Trigonal Zr2SnN from first principles

This crystal was derived from Ti2GeN (R-3m) by replacing Ge by Sn, then replacing Ti by Zr.

Method
Structure relaxed by r2SCAN in our DFT code. Also run on that structure: RPA@r2SCAN (VASP). Relaxed separately: the hybrid HSE06 (our DFT code) and PBEsol (our DFT code).

Computing times, on virtual CPUs of a shared AMD EPYC server
Method | k-points | One run
r2SCAN (our DFT code) | 14×14×14 | 65 s on 1 CPU
PBEsol (our DFT code) | 14×14×14 | 52 s on 1 CPU
rSCAN (VASP) | 14×14×14 | not given
mBEEF (VASP) | 14×14×14 | not given
HSE06 (our DFT code) | 11×11×11 | 38 s on 8 CPUs
RPA@r2SCAN (VASP) | n/a | not given
One run is the wall time to compute the 4-atom cell from scratch, at fixed geometry with those k-points, plus any analysis of its bands, orbitals and charges, which differs between methods. The RPA's time for a cell covers about twenty starts of its program, on the primitive cell and several k-meshes, which count as one run.

The RPA's numerical error is about 5 meV per atom in a crystal with a clear gap and 15 in one without, or at times three times that, so it doesn't resolve smaller differences. The Fermi velocity is from interpolated bands, which at times puts it 10 to 20% too low. HSE06 tends to make a metal's bands too wide and its moments too large, so a GGA is often nearer to measurement. The density of states is a broadened average over interpolated bands, and can be 20% or more from the value at the Fermi level itself.

Properties
Property | r2SCAN | HSE06 | PBEsol | RPA@r2SCAN
Formation energy (eV/atom) | −1.168 | −1.144 | −1.226 | −1.144
Volume per atom (Å³) | 17.47 | 17.27 | 17.02 | n/a
Bulk modulus (GPa) | n/a | 149 | 147 | n/a
Density of states at E_F (states/eV per atom) | 0.47 | 0.39 | 0.47 | n/a
Shear modulus (GPa) | n/a | 58 | n/a | n/a
Debye temperature from elasticity (K) | n/a | 356 | n/a | n/a
Highest phonon at Γ (cm⁻¹) | 512 | 533 | 534 | n/a
Mean Fermi velocity (10⁵ m/s) | 6.0 | 7.0 | 5.9 | n/a

It has no band gap in r2SCAN, and the states at the Fermi level are mainly Zr d. It has none in HSE06 either.

Stability
At 0 K, r2SCAN finds no imaginary vibration at the zone centre.

Structure
Trigonal, R-3m (No. 166, hexagonal axes), with a = 3.309 Å, c = 22.104 Å
N 3b (0, 0, 1/2)
Zr 6c (0, 0, 0.2225)
Sn 3a (0, 0, 0)